Crystal record: HfWN (Cmmm)

HfWN was built from HfTiN (Cmmm; itself made from Ti2N by substitution) by replacing Ti by W.

VASP relaxed the cell in PBE, with PBE PAW potentials (N, Hf_pv, W_sv), a 520 eV cutoff, Gaussian smearing of 0.1 eV. A copy was also relaxed with the machine-learned potential MACE-MPA-0.

Computing times, on virtual CPUs of a shared server
Method | k-points | One run
PBE (VASP) | 7×7×12 | 3.3 min on 2 CPUs
r2SCAN (VASP) | 7×7×12 | 4.2 min on 4 CPUs
MACE-MPA-0 | n/a | under 1 s on 1 CPU
One run is the wall time to compute the 6-atom cell from scratch, at fixed geometry with those k-points, plus any analysis of its bands, orbitals and charges, which differs between methods.

The density of states is a broadened average over interpolated bands, and can be 20% or more from the value at the Fermi level itself.

Method | Formation energy (eV/atom) | Volume per atom (Å³) | Density of states at E_F (states/eV per atom)
PBE | −0.646 | 13.92 | 0.65
MACE-MPA-0 | −0.740 | 14.03 | n/a

It has no band gap in PBE, and the states at the Fermi level are mainly W d and Hf d.

At 0 K, MACE-MPA-0 finds a vibration that is very soft or unstable.

The crystal is orthorhombic (Cmmm). Its primitive cell in extended XYZ format, in Å:
6
Lattice="3.507 -3.8437 0 3.507 3.8437 0 0 0 3.097" pbc="T T T"
N 3.507 0 1.549
N 0 0 0
W 5.545 0 1.549
W 1.469 0 1.549
Hf 3.507 1.649 0
Hf 3.507 -1.649 0